Relaxed structures: BaAg2S2

In BaAg2S2, every Ag atom was replaced by Li, Na or K. Each began in the structure of BaAg2S2, and the atoms and the lattice relaxed within its symmetry.

BaAg2S2 (P-3m1), relaxed in r2SCAN+D3(BJ) (GPAW):
{"group": "P-3m1", "cell": {"a": 4.363, "c": 7.214}, "sites": [["Ag", "2d", "1/3", "2/3", 0.6252], ["Ba", "1a", 0, 0, 0], ["S", "2d", "1/3", "2/3", 0.2565]]}

BaAg2S2 (P-3m1), relaxed in PBE+D3(BJ) (CP2K):
{"group": "P-3m1", "cell": {"a": 4.369, "c": 7.188}, "sites": [["Ag", "2d", "1/3", "2/3", 0.6257], ["Ba", "1a", 0, 0, 0], ["S", "2d", "1/3", "2/3", 0.2565]]}

BaLi2S2 (P-3m1), relaxed in PBEsol (VASP):
{"group": "P-3m1", "cell": {"a": 4.239, "c": 7.056}, "sites": [["Ba", "1a", 0, 0, 0], ["Li", "2d", "1/3", "2/3", 0.6136], ["S", "2d", "1/3", "2/3", 0.2706]]}

BaLi2S2 (P-3m1), relaxed in PBE (GPAW):
{"group": "P-3m1", "cell": {"a": 4.312, "c": 7.157}, "sites": [["Ba", "1a", 0, 0, 0], ["Li", "2d", "1/3", "2/3", 0.6126], ["S", "2d", "1/3", "2/3", 0.2717]]}

BaLi2S2 (P-3m1), relaxed in PBE+D3(BJ) (CP2K):
{"group": "P-3m1", "cell": {"a": 4.255, "c": 7.104}, "sites": [["Ba", "1a", 0, 0, 0], ["Li", "2d", "1/3", "2/3", 0.6129], ["S", "2d", "1/3", "2/3", 0.2738]]}

BaNa2S2 (P-3m1), relaxed in PBEsol (VASP):
{"group": "P-3m1", "cell": {"a": 4.542, "c": 7.375}, "sites": [["Ba", "1a", 0, 0, 0], ["Na", "2d", "1/3", "2/3", 0.6256], ["S", "2d", "1/3", "2/3", 0.241]]}

BaNa2S2 (P-3m1), relaxed in PBE (GPAW):
{"group": "P-3m1", "cell": {"a": 4.6, "c": 7.505}, "sites": [["Ba", "1a", 0, 0, 0], ["Na", "2d", "1/3", "2/3", 0.6247], ["S", "2d", "1/3", "2/3", 0.2441]]}

BaNa2S2 (P-3m1), relaxed in r2SCAN+D3(BJ) (GPAW):
{"group": "P-3m1", "cell": {"a": 4.552, "c": 7.434}, "sites": [["Ba", "1a", 0, 0, 0], ["Na", "2d", "1/3", "2/3", 0.6238], ["S", "2d", "1/3", "2/3", 0.2458]]}

BaNa2S2 (P-3m1), relaxed in PBE+D3(BJ) (CP2K):
{"group": "P-3m1", "cell": {"a": 4.562, "c": 7.459}, "sites": [["Ba", "1a", 0, 0, 0], ["Na", "2d", "1/3", "2/3", 0.6224], ["S", "2d", "1/3", "2/3", 0.2447]]}

BaK2S2 (P-3m1), relaxed in PBE (GPAW):
{"group": "P-3m1", "cell": {"a": 4.877, "c": 8.108}, "sites": [["Ba", "1a", 0, 0, 0], ["K", "2d", "1/3", "2/3", 0.6336], ["S", "2d", "1/3", "2/3", 0.2144]]}

BaK2S2 (P-3m1), relaxed in r2SCAN+D3(BJ) (GPAW):
{"group": "P-3m1", "cell": {"a": 4.828, "c": 7.945}, "sites": [["Ba", "1a", 0, 0, 0], ["K", "2d", "1/3", "2/3", 0.6288], ["S", "2d", "1/3", "2/3", 0.2162]]}

BaK2S2 (P-3m1), relaxed in PBE+D3(BJ) (CP2K):
{"group": "P-3m1", "cell": {"a": 4.841, "c": 8.007}, "sites": [["Ba", "1a", 0, 0, 0], ["K", "2d", "1/3", "2/3", 0.6304], ["S", "2d", "1/3", "2/3", 0.2155]]}

BaNa2S2 (P-3m1), held on the lattice of BaAg2S2, relaxed in PBEsol (VASP):
{"group": "P-3m1", "cell": {"a": 4.3, "c": 7.12}, "sites": [["Ba", "1a", 0, 0, 0], ["Na", "2d", "1/3", "2/3", 0.6219], ["S", "2d", "1/3", "2/3", 0.2449]]}

BaNa2S2 (P-3m1), held on the lattice of BaAg2S2, relaxed in PBE (GPAW):
{"group": "P-3m1", "cell": {"a": 4.416, "c": 7.264}, "sites": [["Ba", "1a", 0, 0, 0], ["Na", "2d", "1/3", "2/3", 0.6229], ["S", "2d", "1/3", "2/3", 0.2466]]}

BaNa2S2 (P-3m1), held on the lattice of BaAg2S2, relaxed in r2SCAN+D3(BJ) (GPAW):
{"group": "P-3m1", "cell": {"a": 4.363, "c": 7.214}, "sites": [["Ba", "1a", 0, 0, 0], ["Na", "2d", "1/3", "2/3", 0.6218], ["S", "2d", "1/3", "2/3", 0.2486]]}
